Relaxed structures: FePtPd3Ni3

One point defect at a time was put into FePtPd3Ni3: Pt-on-Pd antisite (next to 2 Fe, 6 Ni, 2 Pd and 2 Pt); Ni-on-Pt antisite. The perfect cell has 32 atoms. Its lattice was held, and the atoms relaxed.

FePtPd3Ni3 (P-4m2), spin-polarized, relaxed in r2SCAN:
{"group": "P-4m2", "cell": {"a": 3.72, "c": 7.608}, "sites": [["Fe", "1d", 0, 0, 0.5], ["Ni", "1b", 0.5, 0.5, 0], ["Ni", "2g", 0, 0.5, 0.7521], ["Pd", "1c", 0.5, 0.5, 0.5], ["Pd", "2g", 0, 0.5, 0.2513], ["Pt", "1a", 0, 0, 0]]}

A neutral Pt-on-Pd antisite (next to 2 Fe, 6 Ni, 2 Pd and 2 Pt) in FePtPd3Ni3 (P-4m2), 32-atom cell, spin-polarized, relaxed in r2SCAN:
32
Lattice="0 7.4398 0 -7.4398 0 0 3.7199 3.7199 7.6078" pbc="T T T"
Pt -3.72 0.004 0.002
Ni -5.587 1.86 0.012
Ni -1.853 1.86 0.012
Pt -3.72 3.716 0.002
Pd -3.72 1.86 1.916
Pt 0 1.86 1.906
Ni -5.585 3.713 1.888
Ni -1.855 3.713 1.888
Pd -3.72 5.58 1.909
Pd 0 5.58 1.911
Ni -5.585 7.446 1.888
Ni -1.855 7.446 1.888
Fe -3.72 3.725 3.806
Fe 0 3.713 3.793
Pd -1.858 5.58 3.8
Pd 1.858 5.58 3.8
Fe -3.72 7.434 3.806
Fe 0 7.446 3.793
Pd -5.572 9.3 3.813
Pd -1.868 9.3 3.813
Pd -1.855 3.725 5.697
Pd 1.855 3.725 5.697
Ni -3.72 5.58 5.707
Ni 0 5.58 5.725
Pd -1.855 7.435 5.697
Pd 1.855 7.435 5.697
Ni -3.72 9.3 5.717
Ni 0 9.3 5.732
Pt -3.72 7.448 7.599
Ni -1.855 9.3 7.604
Ni 1.855 9.3 7.604
Pt -3.72 11.151 7.599

A neutral Pt-on-Pd antisite (next to 2 Fe, 6 Ni, 2 Pd and 2 Pt) in FePtPd3Ni3 (P-4m2), 32-atom cell, spin-polarized, relaxed in PBEsol:
32
Lattice="0 7.3861 0 -7.3861 0 0 3.693 3.693 7.537" pbc="T T T"
Pt -3.693 0.003 0.002
Ni -5.545 1.847 0.008
Ni -1.841 1.847 0.008
Pt -3.693 3.69 0.002
Pd -3.693 1.847 1.899
Pt 0 1.847 1.893
Ni -5.544 3.687 1.884
Ni -1.842 3.687 1.884
Pd -3.693 5.54 1.894
Pd 0 5.54 1.897
Ni -5.544 7.392 1.884
Ni -1.842 7.392 1.884
Fe -3.693 3.697 3.77
Fe 0 3.688 3.76
Pd -1.845 5.54 3.766
Pd 1.845 5.54 3.766
Fe -3.693 7.382 3.77
Fe 0 7.391 3.76
Pd -5.534 9.233 3.777
Pd -1.852 9.233 3.777
Pd -1.843 3.697 5.642
Pd 1.843 3.697 5.642
Ni -3.693 5.54 5.642
Pd -1.843 7.382 5.642
Pd 1.843 7.382 5.642
Ni 0 5.54 5.656
Ni -3.693 9.233 5.65
Ni 0 9.233 5.665
Pt -3.693 7.394 7.529
Ni -1.842 9.233 7.534
Ni 1.842 9.233 7.534
Pt -3.693 11.071 7.529

A neutral Ni-on-Pt antisite in FePtPd3Ni3 (P-4m2), 32-atom cell, spin-polarized, relaxed in r2SCAN:
{"group": "I-4m2", "cell": {"a": 7.44, "c": 15.216}, "sites": [["Fe", "2c", 0, 0.5, 0.25], ["Fe", "2d", 0, 0.5, 0.75], ["Fe", "4e", 0, 0, 0.2498], ["Ni", "2a", 0, 0, 0], ["Ni", "8g", 0.2481, 0.2481, 0], ["Ni", "8i", 0, 0.2503, 0.8781], ["Ni", "8i", 0, 0.2527, 0.3761], ["Pd", "8h", 0.2481, 0.2519, 0.25], ["Pd", "8i", 0, 0.2406, 0.1221], ["Pd", "8i", 0, 0.2503, 0.6258], ["Pt", "2b", 0, 0, 0.5], ["Pt", "4f", 0, 0.5, 0.0008]]}

A neutral Ni-on-Pt antisite in FePtPd3Ni3 (P-4m2), 32-atom cell, spin-polarized, relaxed in PBEsol:
{"group": "I-4m2", "cell": {"a": 7.386, "c": 15.074}, "sites": [["Fe", "2c", 0, 0.5, 0.25], ["Fe", "2d", 0, 0.5, 0.75], ["Fe", "4e", 0, 0, 0.2499], ["Ni", "2a", 0, 0, 0], ["Ni", "8g", 0.2478, 0.2478, 0], ["Ni", "8i", 0, 0.2503, 0.8771], ["Ni", "8i", 0, 0.2528, 0.3752], ["Pd", "8h", 0.2486, 0.2514, 0.25], ["Pd", "8i", 0, 0.2414, 0.1226], ["Pd", "8i", 0, 0.2499, 0.6258], ["Pt", "2b", 0, 0, 0.5], ["Pt", "4f", 0, 0.5, 0.0007]]}
